Relaxed structures: Sc6In2N

One point defect at a time was put into Sc6In2N: Sc vacancy; In vacancy; Kr interstitial. The perfect cell has 36 atoms. Its lattice was held, and the atoms relaxed.

Sc6In2N (Fm-3m), relaxed in r2SCAN+D3(BJ)-ATM:
{"group": "Fm-3m", "cell": {"a": 8.962}, "sites": [["In", "8c", 0.25, 0.25, 0.25], ["N", "4a", 0, 0, 0], ["Sc", "24e", 0, 0, 0.2441]]}

A neutral Sc vacancy in Sc6In2N (Fm-3m), 36-atom cell, relaxed in r2SCAN:
{"group": "P4mm", "cell": {"a": 9.002, "c": 9.002}, "sites": [["In", "4d", 0.2458, 0.2458, 0.7496], ["In", "4d", 0.2515, 0.2515, 0.2503], ["N", "1a", 0, 0, 0.002], ["N", "1b", 0.5, 0.5, 0.0141], ["N", "2c", 0, 0.5, 0.4975], ["Sc", "1a", 0, 0, 0.2442], ["Sc", "1a", 0, 0, 0.7571], ["Sc", "1b", 0.5, 0.5, 0.2512], ["Sc", "2c", 0, 0.5, 0.2545], ["Sc", "2c", 0, 0.5, 0.7431], ["Sc", "4e", 0, 0.2448, 0.9997], ["Sc", "4e", 0, 0.2565, 0.5], ["Sc", "4f", 0.2456, 0.5, 0.5091], ["Sc", "4f", 0.2622, 0.5, 0.9876]]}

A neutral Sc vacancy in Sc6In2N (Fm-3m), 36-atom cell, relaxed in PBEsol:
{"group": "P4mm", "cell": {"a": 8.905, "c": 8.905}, "sites": [["In", "4d", 0.2461, 0.2461, 0.75], ["In", "4d", 0.2516, 0.2516, 0.2504], ["N", "1a", 0, 0, 0.0016], ["N", "1b", 0.5, 0.5, 0.0119], ["N", "2c", 0, 0.5, 0.4973], ["Sc", "1a", 0, 0, 0.2443], ["Sc", "1a", 0, 0, 0.7569], ["Sc", "1b", 0.5, 0.5, 0.2509], ["Sc", "2c", 0, 0.5, 0.2544], ["Sc", "2c", 0, 0.5, 0.7428], ["Sc", "4e", 0, 0.2451, 0.9999], ["Sc", "4e", 0, 0.2564, 0.4997], ["Sc", "4f", 0.2458, 0.5, 0.5089], ["Sc", "4f", 0.2617, 0.5, 0.9884]]}

A neutral Sc vacancy in Sc6In2N (Fm-3m), 36-atom cell, relaxed in r2SCAN+D3(BJ)-ATM:
{"group": "P4mm", "cell": {"a": 8.962, "c": 8.962}, "sites": [["In", "4d", 0.246, 0.246, 0.7497], ["In", "4d", 0.2516, 0.2516, 0.2503], ["N", "1a", 0, 0, 0.002], ["N", "1b", 0.5, 0.5, 0.0135], ["N", "2c", 0, 0.5, 0.4974], ["Sc", "1a", 0, 0, 0.2446], ["Sc", "1a", 0, 0, 0.7567], ["Sc", "1b", 0.5, 0.5, 0.2513], ["Sc", "2c", 0, 0.5, 0.2541], ["Sc", "2c", 0, 0.5, 0.7434], ["Sc", "4e", 0, 0.2452, 0.9998], ["Sc", "4e", 0, 0.2562, 0.4999], ["Sc", "4f", 0.2462, 0.5, 0.5093], ["Sc", "4f", 0.2619, 0.5, 0.9875]]}

A neutral In vacancy in Sc6In2N (Fm-3m), 36-atom cell, relaxed in r2SCAN:
{"group": "P-43m", "cell": {"a": 9.002}, "sites": [["In", "1b", 0.5, 0.5, 0.5], ["In", "3c", 0, 0.5, 0.5], ["In", "3d", 0, 0, 0.5], ["N", "4e", 0.251, 0.251, 0.251], ["Sc", "12i", 0.0078, 0.2516, 0.2516], ["Sc", "12i", 0.2494, 0.2494, 0.4954]]}

A neutral In vacancy in Sc6In2N (Fm-3m), 36-atom cell, relaxed in PBEsol:
{"group": "P-43m", "cell": {"a": 8.905}, "sites": [["In", "1b", 0.5, 0.5, 0.5], ["In", "3c", 0, 0.5, 0.5], ["In", "3d", 0, 0, 0.5], ["N", "4e", 0.2514, 0.2514, 0.2514], ["Sc", "12i", 0.0077, 0.2512, 0.2512], ["Sc", "12i", 0.2496, 0.2496, 0.4959]]}

A neutral In vacancy in Sc6In2N (Fm-3m), 36-atom cell, relaxed in r2SCAN+D3(BJ)-ATM:
{"group": "P-43m", "cell": {"a": 8.962}, "sites": [["In", "1b", 0.5, 0.5, 0.5], ["In", "3c", 0, 0.5, 0.5], ["In", "3d", 0, 0, 0.5], ["N", "4e", 0.2512, 0.2512, 0.2512], ["Sc", "12i", 0.0075, 0.2513, 0.2513], ["Sc", "12i", 0.2493, 0.2493, 0.4959]]}

A neutral Kr interstitial in Sc6In2N (Fm-3m), 36-atom cell, relaxed in r2SCAN:
{"group": "Pm-3m", "cell": {"a": 9.002}, "sites": [["In", "8g", 0.2498, 0.2498, 0.2498], ["Kr", "1b", 0.5, 0.5, 0.5], ["N", "1a", 0, 0, 0], ["N", "3c", 0, 0.5, 0.5], ["Sc", "6e", 0, 0, 0.2433], ["Sc", "6f", 0.2276, 0.5, 0.5], ["Sc", "12h", 0, 0.2537, 0.5]]}

A neutral Kr interstitial in Sc6In2N (Fm-3m), 36-atom cell, relaxed in PBEsol:
{"group": "Pm-3m", "cell": {"a": 8.905}, "sites": [["In", "8g", 0.25, 0.25, 0.25], ["Kr", "1b", 0.5, 0.5, 0.5], ["N", "1a", 0, 0, 0], ["N", "3c", 0, 0.5, 0.5], ["Sc", "6e", 0, 0, 0.2437], ["Sc", "6f", 0.2284, 0.5, 0.5], ["Sc", "12h", 0, 0.2538, 0.5]]}

A neutral Kr interstitial in Sc6In2N (Fm-3m), 36-atom cell, relaxed in r2SCAN+D3(BJ)-ATM:
{"group": "Pm-3m", "cell": {"a": 8.962}, "sites": [["In", "8g", 0.2498, 0.2498, 0.2498], ["Kr", "1b", 0.5, 0.5, 0.5], ["N", "1a", 0, 0, 0], ["N", "3c", 0, 0.5, 0.5], ["Sc", "6e", 0, 0, 0.2437], ["Sc", "6f", 0.228, 0.5, 0.5], ["Sc", "12h", 0, 0.2535, 0.5]]}
